Tetragonal Ta2MnRu3 from first principles

Ta2MnRu3 was built from V2MnRu3 (P4/mmm) by replacing V by Ta.

We optimised the atoms and lattice with plane-wave PBEsol in VASP, keeping the symmetry. We then ran mBEEF (VASP) on the result. For comparison we relaxed it with the machine-learned potential PET-OMat-S.

Computing times, on virtual CPUs of a shared Intel Xeon server
Method | k-points | One run
PBEsol (VASP) | 12×12×4 | not given
mBEEF (VASP) | 12×12×4 | not given
r2SCAN (Quantum ESPRESSO) | 12×12×4 | 7.4 min on 16 CPUs
PET-OMat-S | n/a | under 1 s on 1 CPU
PBEsol+DMFT (w2dynamics) | 16×16×6 | not given
One run is the wall time to compute the 6-atom cell from scratch, at fixed geometry with those k-points, plus any analysis of its bands, orbitals and charges, which differs between methods. DMFT's k-points and times are for primitive cells, which can have fewer atoms, and one run covers its bands and all the iterations of its loop.

The formation energy's elemental references include antiferromagnetic fcc Mn. The anisotropy is the energy with the spins across an axis, as a mean over such directions, less that with them along it. Here that axis is the crystal's main axis of symmetry. It is the spin-orbit part alone, with no dipolar or shape energy, for a perfectly ordered crystal at 0 K, from the magnetic force theorem on a finer k-mesh than the one listed (in the first method, 21×21×7). In tests on 17 metals, PBEsol gave the measured sign for 16, but came within a factor of two for only 10. mBEEF is a meta-GGA that was fitted to molecules, solids and adsorption together. Bulk Ta2MnRu3 was computed with parallel spins. At its relaxed geometry under PBEsol, the lower of two antiparallel starts ends within 15 meV per magnetic atom, so the true order is left open.

The crystal is tetragonal, P4/mmm (No. 123), with a = 3.136 Å, c = 9.045 Å. Its sites are Ta 2g (0, 0, 0.321); Mn 1a (0, 0, 0); Ru 1d (1/2, 1/2, 1/2), 2h (1/2, 1/2, 0.162).

Property | Method and value
Formation energy (eV/atom) | PBEsol gives −0.236, PET-OMat-S gives −0.281
Spin moment per atom (μB) | PBEsol gives 0.73, mBEEF gives 0.75
Volume per atom (Å³) | PBEsol gives 14.82, PET-OMat-S gives 15.40
Magnetocrystalline anisotropy (positive for an easy axis), in meV/atom | PBEsol gives 0.107

It has no band gap in PBEsol, and the states at the Fermi level are mainly Ru d and Ta d. Dynamical mean-field theory (PBEsol+DMFT in w2dynamics; U = 6 eV and J = 0.76 eV on Mn d; U = 4.7 eV and J = 0.62 eV on Ru d) describes the paramagnet at 600 K. Such results depend on U and J. The paramagnet is a bad metal, in which d electrons of Mn scatter too strongly to form quasiparticles, so it has no mass enhancement. It has unscreened d moments of up to 3.8 μB.

At 0 K, PET-OMat-S finds no imaginary vibration in a supercell of 24 atoms.